Computed properties of K2LiAs (Cmcm)

The starting structure is that of K2AgAs (C222_1), with Ag replaced by Li.

Structure relaxed by PBE in the program Quantum ESPRESSO. Also run on that structure: G0W0@PBEsol (VASP). Relaxed separately: the machine-learned potential PET-OMat-S and r2SCAN (GPAW).

Computing times, on virtual CPUs of a shared server
Method | k-points | One run
PBE (Quantum ESPRESSO) | 4×4×4 | 4.5 min on 2 CPUs
r2SCAN (GPAW) | 4×4×4 | not given
HSE06 (VASP) | 2×2×2 | not given
G0W0@PBEsol (VASP) | 2×2×2 | not given
PET-OMat-S | n/a | under 1 s on 1 CPU
One run is the wall time to compute the 8-atom cell from scratch, at fixed geometry with those k-points, plus any analysis of its bands, orbitals and charges, which differs between methods.

The G0W0@PBEsol gap is rough, as its k-mesh is coarse.

Property | Method and value
Band gap (eV) | PBE gives 0.67, G0W0@PBEsol gives 1.14, r2SCAN gives 1.14
Formation energy (eV/atom) | PBE gives −0.466, PET-OMat-S gives −0.462
Volume per atom (Å³) | PBE gives 30.86, PET-OMat-S gives 31.12, r2SCAN gives 30.30
Bulk modulus (GPa) | PET-OMat-S gives 16
Shear modulus (GPa) | PET-OMat-S gives 8

In PBE the gap is indirect; the valence edge is mainly As p; the conduction edge is mainly K s and As s. LDA in the program GPAW disagrees on the volume per atom, giving 27.89 Å³. Local-orbital LDA in the program SIESTA disagrees on the volume per atom, giving 27.93 Å³.

At 0 K, PBE finds no imaginary vibration at the zone centre.

{"space_group": "Cmcm (No. 63)", "abc_angstrom": [10.13, 8.118, 6.004], "angles": [90, 90, 90], "sites": [["Li", "4b", 0, 0.5, 0], ["K", "8g", 0.3313, 0.3652, 0.25], ["As", "4c", 0, 0.2556, 0.25]]}